Crystal record: FeNi5 (P-6m2)

FeNi5 was derived from CoNi5 (P-6m2) by replacing Co by Fe.

How was it computed?
We optimised the atoms and lattice with plane-wave r2SCAN in our DFT code, keeping the symmetry. We then ran AM05+SOC (VASP) on the result. For comparison we relaxed it with the hybrid HSE06 (our DFT code) and PBEsol (our DFT code).

Computing times, on virtual CPUs of a shared AMD EPYC server
Method | k-points | One run
r2SCAN (our DFT code) | 17×17×3 | 1.8 min on 1 CPU
PBEsol (our DFT code) | 17×17×3 | 58 s on 1 CPU
AM05+SOC (VASP) | 17×17×3 | not given
OFR2 (VASP) | 17×17×3 | not given
revTPSS (VASP) | 17×17×3 | not given
HSE06 (our DFT code) | 14×14×3 | 46 s on 12 CPUs
PBEsol+DMFT (w2dynamics) | 26×26×6 | not given
One run is the wall time to compute the 6-atom cell from scratch, at fixed geometry with those k-points, plus any analysis of its bands, orbitals and charges, which differs between methods. DMFT's k-points and times are for primitive cells, which can have fewer atoms, and one run covers its bands and all the iterations of its loop.

r2SCAN tends to overstate a metal's moments. HSE06 tends to make a metal's bands too wide and its moments too large, so a GGA is often nearer to measurement. The density of states is a broadened average over interpolated bands, and can be 20% or more from the value at the Fermi level itself. Bulk FeNi5 was computed with parallel spins. At its relaxed geometry under PBEsol, the lower of two antiparallel starts ends within 15 meV per magnetic atom, so the true order is left open.

Where are the atoms?
data_FeNi5
_symmetry_space_group_name_H-M 'P-6m2'
_symmetry_Int_Tables_number 187
_cell_length_a 2.466
_cell_length_b 2.466
_cell_length_c 12.219
_cell_angle_alpha 90
_cell_angle_beta 90
_cell_angle_gamma 120
loop_
_atom_site_label
_atom_site_fract_x
_atom_site_fract_y
_atom_site_fract_z
Fe1 0.6667 0.3333 0
Ni1 0 0 0.5
Ni2 0.6667 0.3333 0.3342
Ni3 0 0 0.1676

What does the calculation predict?
Property | r2SCAN | HSE06 | PBEsol | AM05+SOC
Formation energy (eV/atom) | 0.014 | −0.052 | 0.009 | n/a
Spin moment per atom (μB) | 1.03 | 1.18 | 0.93 | 0.95
Volume per atom (Å³) | 10.73 | 11.45 | 10.51 | n/a
Bulk modulus (GPa) | n/a | n/a | 218 | n/a
Density of states at E_F (states/eV per atom) | 1.04 | 0.34 | 1.44 | 1.48
Shear modulus (GPa) | n/a | n/a | 92 | n/a
Debye temperature from elasticity (K) | n/a | n/a | 480 | n/a

It has no band gap in r2SCAN, and the states at the Fermi level are mainly Ni d. It has none in HSE06 either. Dynamical mean-field theory (PBEsol+DMFT in w2dynamics; U = 6.6 eV and J = 0.82 eV on Fe d; U = 8.5 eV and J = 0.93 eV on Ni d) describes the paramagnet at 600 K. Such results depend on U and J. The paramagnet is a bad metal, in which d electrons of Fe scatter too strongly to form quasiparticles, so it has no mass enhancement. It has unscreened d moments of up to 2.0 μB.

What is known of its stability?
At 0 K, r2SCAN finds no imaginary vibration at the zone centre.